Relaxed structures: Ta3B2

In Ta3B2, one Ta atom in 18 (12-fold site) was replaced by Ca or Au. All runs used one cell of 30 atoms, in which the atoms and the lattice relaxed.

Ca substituting for Ta (12-fold site) in Ta3B2 (P4/mbm), 1 in 18, relaxed in r2SCAN:
{"group": "P4/m", "cell": {"a": 6.21, "c": 9.907}, "sites": [["B", "4j", 0.1083, 0.4019, 0], ["B", "8l", 0.108, 0.3923, 0.3339], ["Ca", "1a", 0, 0, 0], ["Ta", "1c", 0.5, 0.5, 0], ["Ta", "2g", 0, 0, 0.3343], ["Ta", "2h", 0.5, 0.5, 0.3339], ["Ta", "4k", 0.1768, 0.677, 0.5], ["Ta", "8l", 0.179, 0.6731, 0.1699]]}

Ca substituting for Ta (12-fold site) in Ta3B2 (P4/mbm), 1 in 18, relaxed in PBEsol:
{"group": "P4/m", "cell": {"a": 6.181, "c": 9.845}, "sites": [["B", "4j", 0.1085, 0.4017, 0], ["B", "8l", 0.108, 0.3921, 0.3338], ["Ca", "1a", 0, 0, 0], ["Ta", "1c", 0.5, 0.5, 0], ["Ta", "2g", 0, 0, 0.334], ["Ta", "2h", 0.5, 0.5, 0.3341], ["Ta", "4k", 0.177, 0.6773, 0.5], ["Ta", "8l", 0.1793, 0.6734, 0.1697]]}

Ca substituting for Ta (12-fold site) in Ta3B2 (P4/mbm), 1 in 18, relaxed in r2SCAN+SOC:
{"group": "P4/m", "cell": {"a": 6.209, "c": 9.901}, "sites": [["B", "4j", 0.1086, 0.4021, 0], ["B", "8l", 0.1082, 0.3921, 0.334], ["Ca", "1a", 0, 0, 0], ["Ta", "1c", 0.5, 0.5, 0], ["Ta", "2g", 0, 0, 0.3346], ["Ta", "2h", 0.5, 0.5, 0.3339], ["Ta", "4k", 0.1767, 0.6769, 0.5], ["Ta", "8l", 0.1788, 0.673, 0.1699]]}

Ca substituting for Ta (12-fold site) in Ta3B2 (P4/mbm), 1 in 18, relaxed in HSE06:
{"group": "P4/m", "cell": {"a": 6.204, "c": 9.909}, "sites": [["B", "4j", 0.1084, 0.4019, 0], ["B", "8l", 0.1082, 0.392, 0.3339], ["Ca", "1a", 0, 0, 0], ["Ta", "1c", 0.5, 0.5, 0], ["Ta", "2g", 0, 0, 0.3343], ["Ta", "2h", 0.5, 0.5, 0.334], ["Ta", "4k", 0.1764, 0.6767, 0.5], ["Ta", "8l", 0.1787, 0.6726, 0.1699]]}

Au substituting for Ta (12-fold site) in Ta3B2 (P4/mbm), 1 in 18, relaxed in r2SCAN:
{"group": "P4/m", "cell": {"a": 6.182, "c": 9.856}, "sites": [["Au", "1a", 0, 0, 0], ["B", "4j", 0.1102, 0.4048, 0], ["B", "8l", 0.1097, 0.3917, 0.3323], ["Ta", "1c", 0.5, 0.5, 0], ["Ta", "2g", 0, 0, 0.3342], ["Ta", "2h", 0.5, 0.5, 0.3335], ["Ta", "4k", 0.1765, 0.6767, 0.5], ["Ta", "8l", 0.1775, 0.6752, 0.1673]]}

Au substituting for Ta (12-fold site) in Ta3B2 (P4/mbm), 1 in 18, relaxed in PBEsol:
{"group": "P4/m", "cell": {"a": 6.154, "c": 9.803}, "sites": [["Au", "1a", 0, 0, 0], ["B", "4j", 0.1102, 0.4039, 0], ["B", "8l", 0.1096, 0.3918, 0.3324], ["Ta", "1c", 0.5, 0.5, 0], ["Ta", "2g", 0, 0, 0.334], ["Ta", "2h", 0.5, 0.5, 0.3337], ["Ta", "4k", 0.1768, 0.6771, 0.5], ["Ta", "8l", 0.1777, 0.6754, 0.1673]]}

Au substituting for Ta (12-fold site) in Ta3B2 (P4/mbm), 1 in 18, relaxed in r2SCAN+SOC:
{"group": "P4/m", "cell": {"a": 6.179, "c": 9.851}, "sites": [["Au", "1a", 0, 0, 0], ["B", "4j", 0.1105, 0.4049, 0], ["B", "8l", 0.1098, 0.3916, 0.3323], ["Ta", "1c", 0.5, 0.5, 0], ["Ta", "2g", 0, 0, 0.3343], ["Ta", "2h", 0.5, 0.5, 0.3334], ["Ta", "4k", 0.1764, 0.6765, 0.5], ["Ta", "8l", 0.1772, 0.6752, 0.1673]]}

Au substituting for Ta (12-fold site) in Ta3B2 (P4/mbm), 1 in 18, relaxed in HSE06:
{"group": "P4/m", "cell": {"a": 6.175, "c": 9.857}, "sites": [["Au", "1a", 0, 0, 0], ["B", "4j", 0.1104, 0.405, 0], ["B", "8l", 0.1099, 0.3914, 0.3322], ["Ta", "1c", 0.5, 0.5, 0], ["Ta", "2g", 0, 0, 0.3345], ["Ta", "2h", 0.5, 0.5, 0.3332], ["Ta", "4k", 0.1763, 0.6763, 0.5], ["Ta", "8l", 0.1771, 0.6749, 0.1672]]}
